Relaxed structures: TmAu2

Films of TmAu2 with (001) faces were cut to different thicknesses. Each has the bulk's composition, and bare surfaces. The in-plane lattice was held at the bulk's, and all atoms relaxed.

TmAu2 (I4/mmm), spin-polarized, relaxed in PBEsol (VASP):
{"group": "I4/mmm", "cell": {"a": 3.665, "c": 8.976}, "sites": [["Au", "4e", 0, 0, 0.3332], ["Tm", "2a", 0, 0, 0]]}

TmAu2 (I4/mmm), spin-polarized, relaxed in r2SCAN (VASP):
{"group": "I4/mmm", "cell": {"a": 3.712, "c": 9.037}, "sites": [["Au", "4e", 0, 0, 0.3348], ["Tm", "2a", 0, 0, 0]]}

The (001) surface of TmAu2 (I4/mmm), 4.5 Å film, spin-polarized, relaxed in PBEsol (VASP):
3
Lattice="3.6649 0 0 0 3.6649 0 0 0 15.9933" pbc="T T F"
Au 0 0 6.453
Tm 1.832 1.832 7.997
Au 0 0 9.54

The (001) surface of TmAu2 (I4/mmm), 4.5 Å film, spin-polarized, relaxed in r2SCAN (VASP):
3
Lattice="3.7123 0 0 0 3.7123 0 0 0 15.9933" pbc="T T F"
Au 0 0 6.443
Tm 1.856 1.856 7.997
Au 0 0 9.551

The (001) surface of TmAu2 (I4/mmm), 9.0 Å film, spin-polarized, relaxed in PBEsol (VASP):
6
Lattice="3.6649 0 0 0 3.6649 0 0 0 20.4805" pbc="T T F"
Au 0 0 6.506
Tm 1.832 1.832 7.942
Au 0 0 9.551
Au 1.832 1.832 10.93
Tm 0 0 12.539
Au 1.832 1.832 13.975

The (001) surface of TmAu2 (I4/mmm), 9.0 Å film, spin-polarized, relaxed in r2SCAN (VASP):
6
Lattice="3.7123 0 0 0 3.7123 0 0 0 20.4805" pbc="T T F"
Au 0 0 6.461
Tm 1.856 1.856 7.921
Au 0 0 9.523
Au 1.856 1.856 10.957
Tm 0 0 12.559
Au 1.856 1.856 14.019
